Relaxed structures: Pb3O4

In Pb3O4, one Pb atom in 12 (site 2 of 2) was replaced by Zn or Pt. All runs used one cell of 28 atoms, in which the atoms and the lattice relaxed.

Pb3O4 (Pbam), relaxed in BEEF-vdW (VASP):
{"group": "Pbam", "cell": {"a": 7.002, "b": 10.222, "c": 3.528}, "sites": [["O", "4g", 0.1495, 0.1899, 0], ["O", "4h", 0.1612, 0.9103, 0.5], ["Pb", "2a", 0, 0, 0], ["Pb", "4h", 0.0026, 0.6934, 0.5]]}

Pb3O4 (Pbam), relaxed in rev-vdW-DF2 (CP2K):
{"group": "Pbam", "cell": {"a": 6.838, "b": 10.138, "c": 3.527}, "sites": [["O", "4g", 0.1473, 0.1946, 0], ["O", "4h", 0.1689, 0.9127, 0.5], ["Pb", "2a", 0, 0, 0], ["Pb", "4h", 0.0263, 0.6892, 0.5]]}

Zn substituting for Pb (site 2 of 2) in Pb3O4 (Pbam), 1 in 12, relaxed in r2SCAN (our DFT code):
28
Lattice="0 0 6.8866 7.0356 -0.0888 3.4433 -0.1302 9.8837 0" pbc="T T T"
Pb 0.009 0.012 0.008
Zn 0.841 2.527 1.722
O 2.102 4.059 1.722
Pb 3.2 7.983 1.722
O 0.929 8.943 1.722
Pb 0.009 0.012 3.435
O 4.508 3.11 3.385
Pb 3.325 4.91 3.425
O 1.149 1.833 3.514
O 2.262 6.793 3.457
O 5.803 7.957 3.459
O 6.127 1.031 5.165
Pb 3.777 1.866 5.165
Pb 0.159 3.104 5.165
O 2.379 3.947 5.165
O 4.397 5.862 5.165
Pb 6.709 6.674 5.165
Pb 3.258 7.978 5.165
O 0.901 8.939 5.165
O 1.149 1.833 6.816
O 4.508 3.11 6.945
Pb 3.325 4.91 6.905
O 2.262 6.793 6.873
O 5.803 7.957 6.871
O 5.939 0.85 8.608
Pb 3.811 1.749 8.608
O 4.376 5.835 8.608
Pb 6.75 6.759 8.608

Zn substituting for Pb (site 2 of 2) in Pb3O4 (Pbam), 1 in 12, relaxed in PBEsol (our DFT code):
28
Lattice="0 0 6.8859 6.8605 -0.0956 3.4429 -0.1364 9.8872 0" pbc="T T T"
Zn 0.71 2.548 1.721
O 1.965 4.088 1.721
Pb 3.244 7.976 1.721
O 0.945 8.966 1.721
Pb 0.014 0.014 3.437
O 4.373 3.076 3.375
Pb 3.231 4.902 3.424
O 1.117 1.862 3.518
O 2.203 6.814 3.455
O 5.654 7.935 3.453
O 5.945 1.033 5.164
Pb 3.56 1.859 5.164
Pb 0.026 3.108 5.164
O 2.261 3.959 5.164
O 4.329 5.827 5.164
Pb 6.67 6.678 5.164
Pb 3.298 7.97 5.164
O 0.931 8.969 5.164
O 1.117 1.862 6.811
Pb 0.014 0.014 6.892
Pb 3.231 4.902 6.904
O 2.203 6.814 6.874
O 5.654 7.935 6.876
O 4.373 3.076 6.954
O 5.741 0.817 8.607
Pb 3.597 1.728 8.607
O 4.308 5.807 8.607
Pb 6.699 6.755 8.607

Zn substituting for Pb (site 2 of 2) in Pb3O4 (Pbam), 1 in 12, relaxed in BEEF-vdW (VASP) (doubtful: this method may have relaxed the cell to another structure than the given one):
28
Lattice="0 0 7.011 7.1725 -0.0468 3.5055 -0.0697 10.1987 0" pbc="T T T"
Zn 1.035 2.735 1.753
O 2.166 4.33 1.753
Pb 3.364 8.216 1.753
O 1.048 9.272 1.753
O 4.608 3.209 3.448
Pb 7.138 -0.04 3.541
O 1.052 1.934 3.509
Pb 3.463 5.095 3.495
O 2.39 7.027 3.522
O 5.984 8.228 3.507
O 5.952 0.764 5.258
Pb 3.794 1.968 5.258
Pb 0.122 3.215 5.258
O 2.416 4.144 5.258
O 4.584 6.043 5.258
Pb 6.948 6.965 5.258
Pb 3.44 8.224 5.258
O 0.978 9.287 5.258
Pb 7.138 -0.04 6.975
O 1.052 1.934 7.008
Pb 3.463 5.095 7.021
O 2.39 7.027 6.995
O 5.984 8.228 7.01
O 4.608 3.209 7.068
O 6.055 0.933 8.764
Pb 3.941 1.806 8.764
O 4.558 6.007 8.764
Pb 7.007 7.065 8.764

Zn substituting for Pb (site 2 of 2) in Pb3O4 (Pbam), 1 in 12, relaxed in r2SCAN+rVV10 (our DFT code):
28
Lattice="0 0 6.8567 6.8439 -0.0925 3.4284 -0.1328 9.8196 0" pbc="T T T"
Zn 0.676 2.562 1.714
O 1.957 4.077 1.714
Pb 3.24 7.945 1.714
O 0.952 8.911 1.714
Pb 0.016 0.01 3.422
O 4.355 3.046 3.366
Pb 3.229 4.872 3.41
O 2.221 6.782 3.442
O 5.667 7.864 3.44
O 1.092 1.863 3.503
O 5.915 1.014 5.143
Pb 3.544 1.824 5.143
Pb 0.023 3.111 5.143
O 2.253 3.949 5.143
O 4.329 5.787 5.143
Pb 6.65 6.59 5.143
Pb 3.298 7.945 5.143
O 0.938 8.911 5.143
O 1.092 1.863 6.782
O 2.221 6.782 6.843
O 5.667 7.864 6.845
Pb 0.016 0.01 6.863
O 4.355 3.046 6.919
Pb 3.229 4.872 6.875
O 5.721 0.803 8.571
Pb 3.587 1.697 8.571
O 4.306 5.762 8.571
Pb 6.695 6.685 8.571

Zn substituting for Pb (site 2 of 2) in Pb3O4 (Pbam), 1 in 12, relaxed in rev-vdW-DF2 (CP2K):
28
Lattice="0 0 7.0419 6.8572 -0.0963 3.521 -0.1348 10.0946 0" pbc="T T T"
Zn 0.568 2.659 1.76
O 1.906 4.191 1.76
Pb -0.073 6.888 1.76
O 0.996 9.191 1.76
O 4.364 3.105 3.442
Pb 0.02 0.02 3.515
Pb 3.237 4.995 3.507
O 2.209 6.964 3.535
O 5.66 8.089 3.53
O 1.083 1.949 3.566
O 5.888 1.022 5.281
Pb 3.482 1.893 5.281
O 2.223 4.068 5.281
O 4.378 5.917 5.281
Pb -0.04 6.995 5.281
Pb 3.415 8.137 5.281
O 0.983 9.193 5.281
Pb 0.02 0.02 7.048
O 1.083 1.949 6.997
O 2.209 6.964 7.027
O 5.66 8.089 7.033
O 4.364 3.105 7.121
Pb 3.237 4.995 7.056
O 5.705 0.815 8.802
Pb 3.481 1.744 8.802
Pb 6.768 3.1 8.802
O 4.346 5.886 8.802
Pb 3.362 8.135 8.802

Pt substituting for Pb (site 2 of 2) in Pb3O4 (Pbam), 1 in 12, relaxed in r2SCAN (our DFT code):
28
Lattice="0 0 6.9647 7.0138 -0.1377 3.4824 -0.2018 9.9124 0" pbc="T T T"
Pt 0.838 2.482 1.741
O 2.082 4.096 1.741
Pb 3.187 7.97 1.741
O 0.93 8.937 1.741
O 4.329 3.01 3.412
Pb 3.299 4.891 3.466
O 2.27 6.79 3.501
O 5.79 7.894 3.495
Pb -0.137 9.903 3.518
O 1.031 2.006 3.695
O 6.371 1.029 5.224
Pb 3.396 1.919 5.224
O 2.278 3.977 5.224
O 4.386 5.81 5.224
Pb 6.734 6.632 5.224
Pb 3.305 7.934 5.224
O 0.946 9.015 5.224
O 1.031 2.006 6.752
O 2.27 6.79 6.946
Pb -0.137 9.903 6.929
O 4.329 3.01 7.035
Pb 3.299 4.891 6.981
O 5.79 7.894 6.952
O 5.899 0.76 8.706
Pb 3.68 1.638 8.706
Pb 6.903 3.073 8.706
O 4.368 5.794 8.706
Pb 6.703 6.704 8.706

Pt substituting for Pb (site 2 of 2) in Pb3O4 (Pbam), 1 in 12, relaxed in PBEsol (our DFT code):
28
Lattice="0 0 6.9591 6.8908 -0.1313 3.4796 -0.1894 9.9021 0" pbc="T T T"
Pt 0.795 2.508 1.74
O 1.955 4.156 1.74
Pb 3.24 7.951 1.74
O 0.962 8.948 1.74
O 4.241 2.974 3.39
Pb 3.242 4.88 3.465
O 2.235 6.802 3.5
O 5.693 7.871 3.486
Pb -0.127 9.891 3.513
O 0.993 2.043 3.682
O 6.239 1.058 5.219
Pb 3.274 1.909 5.219
O 2.2 3.987 5.219
O 4.353 5.777 5.219
Pb 6.717 6.633 5.219
Pb 3.34 7.923 5.219
O 0.985 9.022 5.219
O 0.993 2.043 6.757
O 2.235 6.802 6.939
Pb -0.127 9.891 6.925
O 4.241 2.974 7.049
Pb 3.242 4.88 6.974
O 5.693 7.871 6.952
O 5.767 0.756 8.699
Pb 3.546 1.59 8.699
Pb 6.677 3.083 8.699
O 4.332 5.768 8.699
Pb 6.696 6.702 8.699

Pt substituting for Pb (site 2 of 2) in Pb3O4 (Pbam), 1 in 12, relaxed in BEEF-vdW (VASP):
28
Lattice="0 0 7.1276 7.1427 -0.1508 3.5638 -0.2189 10.1686 0" pbc="T T T"
Pt 0.857 2.549 1.782
O 2.05 4.218 1.782
Pb 3.234 8.135 1.782
O 0.964 9.179 1.782
O 4.401 3.081 3.484
Pb 3.347 5 3.544
O 2.288 6.936 3.581
O 5.868 8.106 3.578
Pb -0.142 10.161 3.602
O 1.067 2.068 3.762
O 6.517 1.069 5.346
Pb 3.438 1.99 5.346
O 2.303 4.075 5.346
O 4.465 5.934 5.346
Pb 6.849 6.827 5.346
Pb 3.359 8.087 5.346
O 0.971 9.258 5.346
O 1.067 2.068 6.929
Pb 3.347 5 7.148
O 2.288 6.936 7.11
O 5.868 8.106 7.114
Pb -0.142 10.161 7.089
O 4.401 3.081 7.208
O 6.009 0.782 8.909
Pb 3.759 1.671 8.909
Pb 7.028 3.122 8.909
O 4.444 5.918 8.909
Pb 6.809 6.9 8.909

Pt substituting for Pb (site 2 of 2) in Pb3O4 (Pbam), 1 in 12, relaxed in r2SCAN+rVV10 (our DFT code):
28
Lattice="0 0 6.9317 6.842 -0.1142 3.4658 -0.1653 9.823 0" pbc="T T T"
Pt 0.731 2.51 1.733
O 1.977 4.119 1.733
Pb 3.25 7.918 1.733
O 0.965 8.9 1.733
O 4.234 2.958 3.378
Pb 3.238 4.853 3.454
O 2.251 6.773 3.491
O 5.688 7.81 3.474
Pb -0.118 9.817 3.496
O 0.961 2.016 3.68
O 6.116 1.041 5.199
Pb 3.315 1.872 5.199
O 2.207 3.965 5.199
O 4.351 5.744 5.199
Pb 6.687 6.547 5.199
Pb 3.348 7.908 5.199
O 0.994 8.958 5.199
O 0.961 2.016 6.718
Pb 3.238 4.853 6.944
O 2.251 6.773 6.906
O 5.688 7.81 6.924
Pb -0.118 9.817 6.902
O 4.234 2.958 7.02
O 5.7 0.737 8.665
Pb 3.5 1.591 8.665
Pb 6.642 3.104 8.665
O 4.321 5.729 8.665
Pb 6.696 6.648 8.665

Pt substituting for Pb (site 2 of 2) in Pb3O4 (Pbam), 1 in 12, relaxed in HSE06 (our DFT code):
28
Lattice="0 0 6.9386 7.2349 -0.1659 3.4693 -0.2482 9.8996 0" pbc="T T T"
Pt 0.967 2.411 1.735
O 2.278 3.976 1.735
Pb 3.074 7.95 1.735
O 0.865 8.878 1.735
O 4.465 3.045 3.434
Pb 3.386 4.872 3.449
Pb 0.084 0.001 3.513
O 2.297 6.709 3.479
O 5.922 7.93 3.489
O 1.109 1.948 3.69
O 6.682 0.969 5.204
Pb 3.523 1.932 5.204
Pb 0.033 3.181 5.204
O 2.39 3.942 5.204
O 4.419 5.829 5.204
Pb 6.772 6.652 5.204
Pb 3.233 7.876 5.204
O 0.867 8.984 5.204
O 1.109 1.948 6.718
Pb 0.084 0.001 6.895
O 2.297 6.709 6.929
O 5.922 7.93 6.919
O 4.465 3.045 6.974
Pb 3.386 4.872 6.959
O 6.166 0.769 8.673
Pb 3.927 1.685 8.673
O 4.419 5.801 8.673
Pb 6.687 6.69 8.673

Pt substituting for Pb (site 2 of 2) in Pb3O4 (Pbam), 1 in 12, relaxed in rev-vdW-DF2 (CP2K):
28
Lattice="0 0 7.1265 6.8914 -0.1382 3.5633 -0.1954 10.0975 0" pbc="T T T"
Pt 0.693 2.6 1.782
O 1.864 4.27 1.782
Pb -0.103 6.857 1.782
O 0.986 9.18 1.782
O 4.251 3.021 3.442
Pb 3.231 4.969 3.552
O 2.223 6.948 3.59
O 5.683 7.999 3.567
Pb -0.145 10.09 3.595
O 0.963 2.099 3.741
O 6.152 1.08 5.345
Pb 3.355 1.934 5.345
O 2.198 4.054 5.345
O 4.383 5.868 5.345
Pb -0.079 6.971 5.345
Pb 3.421 8.087 5.345
O 1.009 9.223 5.345
O 0.963 2.099 6.949
Pb 3.231 4.969 7.138
O 2.223 6.948 7.099
O 5.683 7.999 7.123
Pb -0.145 10.09 7.095
O 4.251 3.021 7.248
O 5.721 0.739 8.908
Pb 3.452 1.598 8.908
Pb 6.619 3.145 8.908
O 4.341 5.851 8.908
Pb 3.343 8.093 8.908
